Relaxed structures from a DFT study of Mg on Al's site in Al2O3 (R-3c)

They can include metastable forms, forms that only their symmetry keeps from distorting, and reference structures, such as a clean host or a free molecule. Many lattices were held, and may come from another functional.

A supercell with the defect (31 Al, 1 Mg and 48 O atoms, charge -1), relaxed in r2SCAN:
80
Lattice="-4.7539 -8.2341 0 -9.5079 0 0 -4.7539 -2.7447 -8.6536" pbc="T T T"
Al -14.262 -8.234 -8.411
Al -9.5 -8.23 -8.411
Al -11.886 -4.126 -8.411
Al -7.139 -4.112 -8.411
O -13.37 -9.593 -7.569
O -8.518 -9.518 -7.606
O -15.885 -8.327 -7.568
O -11.152 -8.341 -7.572
O -13.532 -6.781 -7.568
O -8.774 -6.738 -7.574
O -10.958 -5.501 -7.574
O -6.216 -5.487 -7.572
O -13.492 -4.332 -7.605
O -8.793 -4.227 -7.573
O -11.157 -2.638 -7.572
O -6.515 -2.616 -7.606
Mg -4.754 -2.745 -6.794
Al -11.891 -6.869 -6.73
Al -7.122 -6.863 -6.73
Al -9.511 -2.736 -6.73
Al -16.662 -9.614 -6.252
Al -11.868 -9.623 -6.252
Al -14.257 -5.466 -6.252
Al -9.508 -5.489 -6.252
O -14.993 -9.718 -5.406
O -10.272 -9.686 -5.355
O -12.613 -8.127 -5.406
O -7.859 -8.116 -5.403
O -15.18 -6.86 -5.406
O -10.428 -6.859 -5.405
O -12.606 -5.607 -5.402
O -7.863 -5.603 -5.406
O -5.493 -4.055 -5.356
O -10.235 -4.01 -5.406
O -12.759 -2.73 -5.355
O -8.06 -2.748 -5.402
Al -14.262 -8.234 -4.574
Al -9.515 -8.239 -4.565
Al -11.885 -4.11 -4.564
Al -7.124 -4.121 -4.564
Al -11.886 -6.86 -4.089
Al -7.133 -6.863 -4.089
Al -9.506 -2.745 -4.089
Al -4.754 -2.745 -4.144
O -10.974 -8.22 -3.224
O -6.21 -8.235 -3.246
O -13.535 -6.972 -3.245
O -8.785 -6.968 -3.248
O -11.152 -5.374 -3.249
O -6.411 -5.392 -3.224
O -8.588 -4.123 -3.249
O -3.829 -4.111 -3.242
O -11.139 -2.854 -3.223
O -6.4 -2.862 -3.242
O -8.78 -1.259 -3.246
O -4.034 -1.259 -3.242
Al -9.508 -5.489 -2.4
Al -4.747 -5.484 -2.405
Al -7.13 -1.382 -2.405
Al -2.386 -1.369 -2.405
Al -14.262 -8.234 -1.919
Al -9.519 -8.235 -1.93
Al -11.881 -4.108 -1.93
Al -7.125 -4.125 -1.93
O -12.615 -8.349 -1.079
O -7.875 -8.346 -1.106
O -5.48 -6.752 -1.079
O -10.242 -6.749 -1.084
O -12.797 -5.476 -1.106
O -8.052 -5.495 -1.083
O -10.231 -4.227 -1.083
O -5.478 -4.23 -1.079
O -7.853 -2.649 -1.107
O -3.107 -2.631 -1.08
O -10.43 -1.37 -1.079
O -5.677 -1.376 -1.079
Al -7.142 -6.875 -0.232
Al -11.891 -6.847 -0.232
Al -9.492 -2.747 -0.232
Al -4.754 -2.745 -0.238

A supercell with the defect (63 Al, 1 Mg and 96 O atoms, charge -1), relaxed in r2SCAN:
160
Lattice="9.5079 -5.4894 -4.3268 0 10.9788 -4.3268 9.5079 5.4894 4.3268" pbc="T T T"
Mg 9.508 5.489 -6.794
Al 9.511 2.77 -6.251
Al 7.151 6.846 -6.251
Al 11.861 6.852 -6.251
O 8.781 -1.48 -5.411
O 8.586 1.37 -5.41
O 11.166 2.628 -5.405
O 8.769 4.18 -5.352
O 6.201 5.484 -5.405
O 11.011 5.504 -5.352
O 8.743 6.784 -5.352
O 13.536 6.751 -5.41
O 6.401 8.347 -5.41
O 11.157 8.356 -5.405
Al 9.51 0.005 -4.57
Al 7.137 4.112 -4.563
Al 11.886 4.125 -4.564
Al 4.757 8.23 -4.57
Al 9.5 8.231 -4.564
Al 14.257 8.233 -4.57
Al 9.515 -2.74 -4.083
Al 7.132 1.372 -4.086
Al 11.885 1.377 -4.091
Al 4.758 5.487 -4.091
Al 9.508 5.489 -4.14
Al 14.262 5.491 -4.086
Al 2.378 9.598 -4.083
Al 7.13 9.606 -4.086
Al 11.881 9.604 -4.091
Al 16.631 9.61 -4.083
O 10.502 -4.027 -3.279
O 0.769 9.387 -3.279
O 17.252 11.108 -3.279
O 7.861 -2.848 -3.246
O 5.481 -1.256 -3.246
O 10.238 -1.245 -3.249
O 8.049 0 -3.244
O 12.805 0.002 -3.248
O 5.48 1.261 -3.244
O 10.235 1.268 -3.246
O 7.847 2.842 -3.222
O 12.617 2.855 -3.244
O 5.672 4.114 -3.244
O 10.434 4.12 -3.233
O 15.184 4.116 -3.244
O 3.107 5.377 -3.248
O 7.859 5.372 -3.233
O 12.631 5.375 -3.222
O 5.488 6.97 -3.246
O 10.231 6.976 -3.233
O 14.991 6.971 -3.244
O 3.311 8.224 -3.249
O 12.8 8.23 -3.246
O 17.552 8.232 -3.246
O 8.045 8.251 -3.222
O 5.483 9.497 -3.244
O 10.235 9.499 -3.244
O 14.975 9.489 -3.249
O 3.11 11.085 -3.246
O 7.859 11.092 -3.244
O 12.611 11.089 -3.248
Al 7.131 -1.378 -2.401
Al 11.887 -1.379 -2.408
Al 4.754 2.745 -2.403
Al 14.262 2.745 -2.403
Al 9.507 2.753 -2.408
Al 2.37 6.863 -2.408
Al 7.138 6.858 -2.408
Al 11.878 6.858 -2.408
Al 16.644 6.865 -2.401
Al 4.749 10.982 -2.401
Al 9.508 10.979 -2.403
Al 14.266 10.984 -2.408
Al 4.751 0 -1.922
Al 9.508 0.003 -1.926
Al 14.255 0.001 -1.932
Al 2.381 4.122 -1.932
Al 7.134 4.118 -1.926
Al 11.882 4.119 -1.926
Al 16.64 4.115 -1.922
Al 4.756 8.232 -1.926
Al 9.507 8.231 -1.926
Al 14.259 8.233 -1.926
Al 11.887 12.345 -1.932
Al 7.132 12.353 -1.922
O 3.836 -1.376 -1.084
O 8.586 -1.363 -1.077
O 13.34 -1.368 -1.081
O 1.651 -0.112 -1.081
O 6.4 -0.109 -1.081
O 11.157 -0.106 -1.085
O 15.894 -0.111 -1.107
O 4.026 1.485 -1.083
O 8.781 1.484 -1.079
O 13.528 1.485 -1.09
O 6.211 2.745 -1.078
O 10.964 2.746 -1.081
O 15.716 2.744 -1.083
O 1.464 2.759 -1.108
O 4.03 4.01 -1.09
O 8.779 4.006 -1.075
O 13.533 4.006 -1.078
O 1.653 5.599 -1.081
O 6.403 5.6 -1.081
O 11.157 5.6 -1.075
O 15.909 5.597 -1.081
O 3.837 6.859 -1.085
O 8.587 6.862 -1.075
O 13.34 6.863 -1.079
O 6.402 8.122 -1.079
O 11.156 8.122 -1.081
O 15.903 8.118 -1.077
O 4.034 9.714 -1.077
O 8.78 9.717 -1.078
O 13.529 9.715 -1.085
O 6.213 10.979 -1.081
O 10.965 10.973 -1.09
O 8.781 12.239 -1.083
O 13.53 12.237 -1.081
O 6.398 13.834 -1.084
O 11.165 13.821 -1.108
Al 2.373 1.389 -0.232
Al 7.133 1.372 -0.239
Al 11.884 1.373 -0.244
Al 16.626 1.361 -0.232
Al 4.755 5.49 -0.244
Al 9.508 5.489 -0.236
Al 14.261 5.491 -0.239
Al 7.129 9.605 -0.239
Al 11.884 9.606 -0.244
Al 9.524 13.718 -0.232
Al 4.763 2.747 0.239
Al 9.507 2.745 0.239
Al 14.255 2.751 0.239
Al 7.131 6.862 0.239
Al 11.885 6.861 0.239
Al 9.505 10.97 0.239
O 5.679 1.371 1.081
O 10.426 1.369 1.075
O 15.147 1.396 1.085
O 7.859 2.636 1.083
O 12.608 2.636 1.072
O 3.143 2.652 1.085
O 5.486 4.232 1.072
O 10.234 4.228 1.082
O 8.052 5.491 1.082
O 12.804 5.488 1.083
O 10.237 6.749 1.082
O 5.48 6.755 1.075
O 7.861 8.344 1.083
O 12.618 8.345 1.075
O 10.429 9.601 1.072
O 7.855 10.864 1.081
O 10.233 12.42 1.085
Al 7.129 4.122 1.927
Al 11.881 4.113 1.927
Al 9.513 8.233 1.927
Al 9.508 5.489 2.413
O 8.585 4.116 3.245
O 8.78 6.975 3.245

A supercell with the defect (31 Al, 1 Mg and 48 O atoms, charge -1), relaxed in HSE06:
80
Lattice="-4.7509 -8.2288 0 -9.5018 0 0 -4.7509 -2.7429 -8.6486" pbc="T T T"
Al -14.253 -8.229 -8.405
Al -9.494 -8.224 -8.407
Al -11.877 -4.124 -8.407
Al -7.135 -4.109 -8.407
O -13.362 -9.586 -7.565
O -8.511 -9.51 -7.604
O -15.874 -8.321 -7.564
O -11.145 -8.335 -7.568
O -13.523 -6.777 -7.565
O -8.768 -6.733 -7.57
O -10.951 -5.498 -7.57
O -6.212 -5.483 -7.568
O -13.483 -4.332 -7.603
O -8.788 -4.225 -7.57
O -11.15 -2.636 -7.568
O -6.513 -2.613 -7.604
Mg -4.751 -2.743 -6.795
Al -11.883 -6.864 -6.728
Al -7.118 -6.859 -6.728
Al -9.505 -2.735 -6.728
Al -16.651 -9.607 -6.248
Al -11.861 -9.616 -6.249
Al -14.248 -5.463 -6.249
Al -9.502 -5.486 -6.248
O -14.983 -9.712 -5.403
O -10.266 -9.68 -5.352
O -12.605 -8.122 -5.404
O -7.854 -8.11 -5.4
O -15.171 -6.856 -5.403
O -10.421 -6.854 -5.403
O -12.598 -5.604 -5.4
O -7.857 -5.599 -5.403
O -5.49 -4.053 -5.353
O -10.228 -4.007 -5.404
O -12.751 -2.728 -5.352
O -8.055 -2.747 -5.4
Al -14.253 -8.229 -4.573
Al -9.509 -8.233 -4.564
Al -11.878 -4.107 -4.564
Al -7.12 -4.119 -4.564
Al -11.878 -6.855 -4.086
Al -7.128 -6.859 -4.086
Al -9.5 -2.743 -4.086
Al -4.751 -2.743 -4.142
O -10.968 -8.214 -3.223
O -6.206 -8.23 -3.245
O -13.526 -6.968 -3.244
O -8.779 -6.964 -3.247
O -11.144 -5.37 -3.248
O -6.407 -5.389 -3.223
O -8.583 -4.121 -3.248
O -3.826 -4.108 -3.241
O -11.132 -2.852 -3.222
O -6.396 -2.861 -3.24
O -8.774 -1.258 -3.245
O -4.032 -1.257 -3.241
Al -9.502 -5.486 -2.4
Al -4.743 -5.48 -2.406
Al -7.125 -1.381 -2.406
Al -2.385 -1.368 -2.406
Al -14.253 -8.229 -1.918
Al -9.513 -8.23 -1.929
Al -11.873 -4.104 -1.929
Al -7.12 -4.123 -1.929
O -12.607 -8.345 -1.079
O -7.871 -8.341 -1.107
O -10.236 -6.744 -1.084
O -5.476 -6.748 -1.079
O -12.789 -5.472 -1.107
O -8.047 -5.492 -1.084
O -10.224 -4.224 -1.084
O -5.474 -4.228 -1.08
O -7.847 -2.648 -1.108
O -3.106 -2.629 -1.08
O -10.424 -1.368 -1.078
O -5.674 -1.375 -1.079
Al -7.137 -6.871 -0.234
Al -11.884 -6.842 -0.234
Al -9.485 -2.746 -0.234
Al -4.751 -2.743 -0.24

A supercell with the defect (31 Al, 1 Mg and 48 O atoms, charge -1), relaxed in PBEsol:
80
Lattice="-4.7727 -8.2666 0 -9.5455 0 0 -4.7727 -2.7555 -8.6721" pbc="T T T"
Al -14.319 -8.266 -8.427
Al -9.538 -8.262 -8.428
Al -11.932 -4.142 -8.428
Al -7.167 -4.128 -8.428
O -13.421 -9.63 -7.585
O -8.549 -9.555 -7.622
O -15.948 -8.361 -7.584
O -11.197 -8.375 -7.589
O -13.587 -6.806 -7.585
O -8.809 -6.762 -7.591
O -10.999 -5.523 -7.591
O -6.239 -5.509 -7.59
O -13.546 -4.352 -7.621
O -8.828 -4.245 -7.591
O -11.202 -2.646 -7.59
O -6.542 -2.624 -7.622
Mg -4.773 -2.756 -6.817
Al -11.938 -6.896 -6.748
Al -7.151 -6.89 -6.748
Al -9.549 -2.747 -6.748
Al -16.728 -9.651 -6.263
Al -11.915 -9.66 -6.263
Al -14.313 -5.489 -6.263
Al -9.546 -5.511 -6.263
O -15.052 -9.758 -5.418
O -10.312 -9.727 -5.368
O -12.662 -8.158 -5.419
O -7.889 -8.146 -5.415
O -15.242 -6.887 -5.418
O -10.471 -6.886 -5.418
O -12.655 -5.631 -5.414
O -7.893 -5.627 -5.418
O -5.513 -4.069 -5.368
O -10.274 -4.024 -5.419
O -8.094 -2.759 -5.414
O -12.812 -2.74 -5.368
Al -14.319 -8.267 -4.587
Al -9.553 -8.271 -4.578
Al -11.932 -4.125 -4.578
Al -7.152 -4.138 -4.578
Al -4.773 -2.755 -4.152
Al -11.933 -6.886 -4.095
Al -7.161 -6.891 -4.095
Al -9.543 -2.756 -4.095
O -6.233 -8.267 -3.254
O -13.589 -7.001 -3.253
O -8.821 -6.997 -3.256
O -11.197 -5.393 -3.257
O -8.62 -4.14 -3.257
O -3.842 -4.127 -3.25
O -8.816 -1.262 -3.253
O -11.016 -8.251 -3.231
O -6.438 -5.412 -3.231
O -11.183 -2.866 -3.231
O -6.425 -2.875 -3.249
O -4.052 -1.262 -3.25
Al -9.546 -5.511 -2.409
Al -4.766 -5.505 -2.414
Al -7.158 -1.387 -2.414
Al -2.396 -1.375 -2.414
Al -14.319 -8.267 -1.921
Al -9.556 -8.268 -1.932
Al -11.928 -4.124 -1.932
Al -7.153 -4.142 -1.932
O -12.664 -8.384 -1.081
O -7.905 -8.381 -1.109
O -10.282 -6.774 -1.087
O -5.501 -6.777 -1.082
O -12.85 -5.498 -1.109
O -8.086 -5.517 -1.086
O -10.27 -4.245 -1.087
O -5.499 -4.249 -1.083
O -7.883 -2.658 -1.11
O -3.119 -2.64 -1.083
O -10.473 -1.375 -1.081
O -5.702 -1.381 -1.083
Al -11.938 -6.873 -0.237
Al -7.17 -6.902 -0.237
Al -9.529 -2.759 -0.236
Al -4.773 -2.756 -0.243
